Tetragonal CuAl3As2Se2 from first principles

The starting structure is a calculated one, made by putting other elements into a structure from the Materials Project or the Crystallography Open Database and relaxing it with the learned potential PET-OMat.

How was it computed?
The geometry is from r2SCAN (VASP, 500 eV cutoff) under symmetry constraints. Values from the hybrid HSE06 (VASP) and PBEsol (VASP) follow a separate relaxation.

Computing times, on virtual CPUs of a shared Intel Xeon server
Method | k-points | One run
r2SCAN (VASP) | 6×6×2 | not given
r2SCAN (GPAW) | 6×6×2 | 2 min on 2 CPUs
PBEsol (VASP) | 6×6×2 | not given
SCAN+rVV10 (VASP) | 6×6×2 | not given
mBJ (VASP) | 6×6×2 | not given
DD-RSH-CAM (VASP) | 4×4×1 | not given
HSE06 (VASP) | 5×5×2 | not given
One run is the wall time to compute the 8-atom cell from scratch, at fixed geometry with those k-points, plus any analysis of its bands, orbitals and charges, which differs between methods. One run of DD-RSH-CAM (VASP) leaves out the run for its permittivity. Semilocal runs correct the energies, forces and stresses of HSE06 (VASP) for a coarse k-mesh, and a single run's time leaves them out.

The HSE06 k-mesh is coarse, which can put its gap about 0.05 eV off.

What does the calculation predict?
Property | Method and value
Band gap (eV) | r2SCAN gives 1.40, HSE06 gives 2.08, PBEsol gives 0.93
Formation energy (eV/atom) | r2SCAN gives −0.686, HSE06 gives −0.719, PBEsol gives −0.509
Volume per atom (Å³) | r2SCAN gives 22.23, HSE06 gives 22.37, PBEsol gives 22.13
Bulk modulus (GPa) | r2SCAN gives 74, PBEsol gives 73
Harmonic-mean electron mass (m_e) | HSE06 gives 0.404, PBEsol gives 0.121
Harmonic-mean hole mass (m_e) | r2SCAN gives 0.50, HSE06 gives 0.41, PBEsol gives 0.35

In r2SCAN the gap is direct; the valence edge is mainly Cu d and Se p. mBJ in the program VASP disagrees on the harmonic-mean hole mass, giving 0.71 m_e.

What is known of its stability?
At 0 K, PBEsol finds no imaginary vibration at the zone centre.

Where are the atoms?
Tetragonal, P-4m2 (No. 115), with a = 3.973 Å, c = 11.264 Å
Al 1d (0, 0, 1/2), 2f (1/2, 1/2, 0.2470)
Cu 1a (0, 0, 0)
As 2g (0, 1/2, 0.3729)
Se 2g (1/2, 0, 0.1223)

Cu has 4 Se at 2.42 Å.